V9Co3InGa3 (Pm)

The starting structure is that of V9Fe3Ga4 (Pm), with Fe replaced by Co, and the Ga on one of its sites replaced by In.

VASP relaxed the atoms and the lattice in PBE, with PBE PAW potentials (V_pv, Co, Ga_d, In_d), a 520 eV cutoff, Gaussian smearing of 0.1 eV and 6×6×3 k-points along the computed cell's own vectors. The spins are collinear and spin–orbit coupling is left out, so no moment has an orbital part. An atom's moment is the part within a sphere round it, so the atoms' moments needn't add up to the cell's.

Computing times, on virtual CPUs of a shared Intel Xeon server
Method | k-points | Work | Runs | Total CPU time
PBE (VASP) | 6×6×3 | 1 cell of 16 atoms, relaxed | 5 | 6.1 h
A total includes any relaxation, mostly from another method's geometry, and further runs for band edges, spin states, other properties or references, whose cells and meshes can differ.

The PBE formation energy is against the pure elements, each relaxed by the same method, and has no fitted corrections. In a test on known compounds, such values lay typically 0.05 eV per atom from measured enthalpies, and over 0.18 in one case of ten. It doesn't show whether the crystal is stable against other compounds.

The crystal is monoclinic (Pm). Its 16-atom cell in POSCAR format:
V9Co3InGa3
1.0
4.7721 0 -0.0048
0 4.6885 0
-0.0118 0 9.5894
V Co Ga In
9 3 3 1
Direct
0.7498 0.5 0.4973
0.0109 0.7441 0.7494
0.004 0.7464 0.26
0.4837 0 0.8726
0.4959 0 0.3773
0.2739 0.5 0.992
0.2502 0.5 0.4969
0.0109 0.2559 0.7494
0.004 0.2536 0.26
0.4972 0 0.6246
0.4843 0 0.1296
0.7424 0.5 0.9905
0.5098 0.5 0.7449
0.505 0.5 0.2447
0.9975 0 0.504
0.9804 0 0.0067

Spin moments in μB, in the same order of atoms:
PBE: 0.00 0.00 0.00 0.00 0.00 0.00 0.00 0.00 0.00 0.00 0.00 0.00 0.00 0.00 0.00 0.00

Property | Method and value
Net spin moment of the 16-atom cell | PBE gives 0.00 μB
Formation energy | PBE gives −0.128 eV/atom
Volume | PBE gives 13.41 Å³ per atom

In PBE the state given has no atom with a moment of 0.1 μB or more, and no gap or one of under 0.1 eV. Its spins started with sizes of 2.5 μB on V and 2.5 μB on Co. The crystal was first relaxed from a start with parallel spins, and two other patterns of signs were then tried at that geometry. Both ended with much the same moments as the first. An order that wasn't tried may lie lower. The relaxation kept the symmetry of the atoms and their starting spins. Any distortions of under 0.02 Å were then averaged out.